Relaxed structures: Si12ON15

A second O atom was put on N sites at different distances from the first, in O-doped Si3N4. All runs used one cell of 28 atoms, in which the atoms and the lattice relaxed.

Si12ON15 (Pm), spin-polarized, relaxed in PBEsol (Quantum ESPRESSO):
{"group": "Pm", "cell": {"a": 7.639, "b": 5.85, "c": 7.64, "beta": 119.83}, "sites": [["N", "1a", 0.0315, 0, 0.7013], ["N", "1a", 0.6679, 0, 0.3349], ["N", "1a", 0.6684, 0, 0.97], ["N", "1b", 0.0288, 0.5, 0.6999], ["N", "1b", 0.3012, 0.5, 0.3283], ["N", "1b", 0.6671, 0.5, 0.3329], ["N", "1b", 0.6702, 0.5, 0.9694], ["N", "2c", 0.3297, 0.2493, 0.0309], ["N", "2c", 0.3339, 0.2502, 0.6677], ["N", "2c", 0.6989, 0.2493, 0.6689], ["N", "2c", 0.9688, 0.2494, 0.2976], ["O", "1a", 0.2994, 0, 0.3286], ["Si", "1a", 0.411, 0, 0.1714], ["Si", "1a", 0.7705, 0, 0.5959], ["Si", "1a", 0.8256, 0, 0.2313], ["Si", "1b", 0.408, 0.5, 0.1739], ["Si", "1b", 0.767, 0.5, 0.5929], ["Si", "1b", 0.8257, 0.5, 0.2309], ["Si", "2c", 0.1747, 0.2516, 0.7691], ["Si", "2c", 0.2292, 0.2613, 0.4091], ["Si", "2c", 0.5938, 0.2499, 0.826]]}

Si6ON7 (Pm), close pair, relaxed in PBEsol (Quantum ESPRESSO):
{"group": "Pm", "cell": {"a": 7.539, "b": 5.815, "c": 7.632, "beta": 117.41}, "sites": [["N", "1a", 0.0399, 0, 0.3297], ["N", "1a", 0.2983, 0, 0.9676], ["N", "1a", 0.659, 0, 0.6937], ["N", "1a", 0.6705, 0, 0.3286], ["N", "1b", 0.0212, 0.5, 0.3262], ["N", "1b", 0.6719, 0.5, 0.7125], ["N", "2c", 0.3302, 0.254, 0.6633], ["N", "2c", 0.3423, 0.2574, 0.2987], ["N", "2c", 0.7079, 0.2461, 0.0304], ["N", "2c", 0.9656, 0.2376, 0.6717], ["O", "1b", 0.2246, 0.5, 0.9203], ["O", "1b", 0.7105, 0.5, 0.3924], ["Si", "1a", 0.4095, 0, 0.2273], ["Si", "1a", 0.7823, 0, 0.1733], ["Si", "1a", 0.8136, 0, 0.5829], ["Si", "1b", 0.4436, 0.5, 0.2306], ["Si", "1b", 0.7402, 0.5, 0.1717], ["Si", "1b", 0.8506, 0.5, 0.6357], ["Si", "2c", 0.1765, 0.2575, 0.4018], ["Si", "2c", 0.2191, 0.2423, 0.8149], ["Si", "2c", 0.5906, 0.2481, 0.7729]]}

Si6ON7 (Pm), middle pair, relaxed in PBEsol (Quantum ESPRESSO):
{"group": "Pm", "cell": {"a": 7.552, "b": 5.771, "c": 7.624, "beta": 117.23}, "sites": [["N", "1a", 0.3033, 0, 0.3404], ["N", "1a", 0.6476, 0, 0.312], ["N", "1a", 0.6731, 0, 0.9686], ["N", "1b", 0.0422, 0.5, 0.7251], ["N", "1b", 0.3148, 0.5, 0.3514], ["N", "1b", 0.6689, 0.5, 0.9683], ["N", "2c", 0.3316, 0.2473, 0.6736], ["N", "2c", 0.3459, 0.2607, 0.0477], ["N", "2c", 0.6957, 0.2486, 0.6618], ["N", "2c", 0.9713, 0.252, 0.2896], ["O", "1a", 0.9737, 0, 0.5906], ["O", "1b", 0.6825, 0.5, 0.3436], ["Si", "1a", 0.3955, 0, 0.1687], ["Si", "1a", 0.7427, 0, 0.5621], ["Si", "1a", 0.8252, 0, 0.228], ["Si", "1b", 0.4145, 0.5, 0.19], ["Si", "1b", 0.7897, 0.5, 0.6141], ["Si", "1b", 0.8338, 0.5, 0.2179], ["Si", "2c", 0.1805, 0.2167, 0.7941], ["Si", "2c", 0.2342, 0.2495, 0.4195], ["Si", "2c", 0.587, 0.2474, 0.8233]]}

Si6ON7 (Pm), far pair, relaxed in PBEsol (Quantum ESPRESSO):
{"group": "Pm", "cell": {"a": 7.53, "b": 5.753, "c": 7.627, "beta": 116.94}, "sites": [["N", "1a", 0.0409, 0, 0.7233], ["N", "1a", 0.6682, 0, 0.9687], ["N", "1a", 0.682, 0, 0.3433], ["N", "1b", 0.3135, 0.5, 0.3495], ["N", "1b", 0.6477, 0.5, 0.3088], ["N", "1b", 0.6722, 0.5, 0.9701], ["N", "2c", 0.3313, 0.2388, 0.0494], ["N", "2c", 0.3331, 0.2502, 0.6756], ["N", "2c", 0.6955, 0.2519, 0.6618], ["N", "2c", 0.9774, 0.2469, 0.2843], ["O", "1a", 0.3155, 0, 0.3546], ["O", "1b", 0.9718, 0.5, 0.5832], ["Si", "1a", 0.4299, 0, 0.1885], ["Si", "1a", 0.7859, 0, 0.6025], ["Si", "1a", 0.8303, 0, 0.2219], ["Si", "1b", 0.3966, 0.5, 0.1693], ["Si", "1b", 0.7405, 0.5, 0.5589], ["Si", "1b", 0.8287, 0.5, 0.2288], ["Si", "2c", 0.1761, 0.2813, 0.7936], ["Si", "2c", 0.2337, 0.2566, 0.425], ["Si", "2c", 0.591, 0.2522, 0.8246]]}
